Ga10N8AsP (C222)

This crystal was modelled from B5N4P (I-4m2; itself made from BN by substitution) by replacing 50% of the P by As in an ordered pattern, then replacing B by Ga.

Method
VASP relaxed the cell in r2SCAN, with PBE PAW potentials (N, P, Ga_d, As), a 520 eV cutoff, Gaussian smearing of 0.1 eV. A copy was also relaxed with PBEsol (VASP).

Computing times, on virtual CPUs of a shared Intel Xeon server
Method | k-points | One run
r2SCAN (VASP) | 7×7×7 | 5.7 min on 16 CPUs
PBEsol (VASP) | 7×7×7 | 2.8 min on 16 CPUs
TPSS (VASP) | 7×7×7 | 20 min on 16 CPUs
HSE06 (VASP) | 4×4×4 | 3.3 h on 16 CPUs
One run is the wall time to compute the 20-atom cell from scratch, at fixed geometry with those k-points, plus any analysis of its bands, orbitals and charges, which differs between methods.

The formation energy's elemental references include orthorhombic P. The density of states is a broadened average over interpolated bands, and can be 20% or more from the value at the Fermi level itself.

Structure
The crystal is orthorhombic (C222). Its primitive cell in POSCAR format:
Ga10N8AsP
1.0
-3.3481 3.3481 0
-3.3479 -3.3479 0
-1.674 -1.674 11.6847
Ga N As P
10 8 1 1
Direct
0.4949 0.6879 0.6341
0.0051 0.178 0.6341
0.9987 0.5899 0.8184
0.5013 0.0918 0.8184
0.0007 0 0
0.4993 0.5 0
0.5013 0.9082 0.1816
0.9987 0.4101 0.1816
0.0051 0.822 0.3659
0.4949 0.3121 0.3659
0.75 0.8864 0.7273
0.25 0.3863 0.7274
0.75 0.2953 0.9095
0.25 0.7957 0.9086
0.75 0.7047 0.0905
0.25 0.2043 0.0914
0.75 0.1136 0.2727
0.25 0.6137 0.2726
0.75 0.5 0.5
0.25 0 0.5

Stability
At 0 K, the machine-learned potential PET-MAD-S 1.6 finds no imaginary vibration in a supercell of 80 atoms.

Properties
Property | Method and value
Formation energy (eV/atom) | r2SCAN gives −0.457, PBEsol gives −0.403
Volume per atom (Å³) | r2SCAN gives 13.10, PBEsol gives 13.02
Density of states within 0.4 eV of E_F (states/eV per atom) | r2SCAN gives 0.05, PBEsol gives 0.07

It has no band gap in r2SCAN, and the states at the Fermi level are mainly As p, P p and Ga p. The tight-binding model GFN1-xTB disagrees on the volume per atom, giving 14.81 Å³.